Hexagonal Hf3Au2CuAl3 from first principles

The starting structure is a calculated one from the Open Quantum Materials Database.

How was it computed?
Structure relaxed by r2SCAN in our DFT code. Also run on that structure: the hybrid HSE06 (our DFT code). Relaxed separately: PBEsol (our DFT code) and the machine-learned potential PET-MAD-S 1.6.

Computing times, on virtual CPUs of a shared AMD EPYC server
Method | k-points | One run
r2SCAN (our DFT code) | 6×6×9 | 1.7 min on 1 CPU
r2SCAN (VASP) | 6×6×9 | not given
PBEsol (our DFT code) | 6×6×9 | 62 s on 1 CPU
r2SCAN+SOC (our DFT code) | 6×6×9 | 2.7 min on 2 CPUs
HSE06 (our DFT code) | 6×6×9 | 84 s on 8 CPUs
HISS (our DFT code) | 6×6×9 | 97 s on 8 CPUs
PET-MAD-S 1.6 | n/a | under 1 s on 1 CPU
One run is the wall time to compute the 9-atom cell from scratch, at fixed geometry with those k-points, plus any analysis of its bands, orbitals and charges, which differs between methods.

HSE06 tends to make a metal's bands too wide and its moments too large, so a GGA is often nearer to measurement. The density of states is a broadened average over interpolated bands, and can be 20% or more from the value at the Fermi level itself.

Where are the atoms?
{"space_group": "P-62m (No. 189)", "abc_angstrom": [6.736, 6.736, 4.011], "angles": [90, 90, 120], "sites": [["Al", "3g", 0, 0.2394, 0.5], ["Cu", "1a", 0, 0, 0], ["Hf", "3f", 0, 0.5912, 0], ["Au", "2d", 0.3333, 0.6667, 0.5]]}

What does the calculation predict?
Formation energy (eV/atom): r2SCAN gives −0.555, PBEsol gives −0.526, PET-MAD-S 1.6 gives −0.538
Volume per atom (Å³): r2SCAN gives 17.51, PBEsol gives 17.27, PET-MAD-S 1.6 gives 17.30
Bulk modulus (GPa): PBEsol gives 148, PET-MAD-S 1.6 gives 143
Density of states at E_F (states/eV per atom): r2SCAN gives 0.33, HSE06 gives 0.25, PBEsol gives 0.39
Shear modulus (GPa): PBEsol gives 70, PET-MAD-S 1.6 gives 65
Debye temperature from elasticity (K): PBEsol gives 318, PET-MAD-S 1.6 gives 307
Highest phonon at Γ (cm⁻¹): PBEsol gives 341, PET-MAD-S 1.6 gives 327

It has no band gap in r2SCAN. It has none in HSE06 or HISS either.

What is known of its stability?
At 0 K, PBEsol finds no imaginary vibration at the zone centre.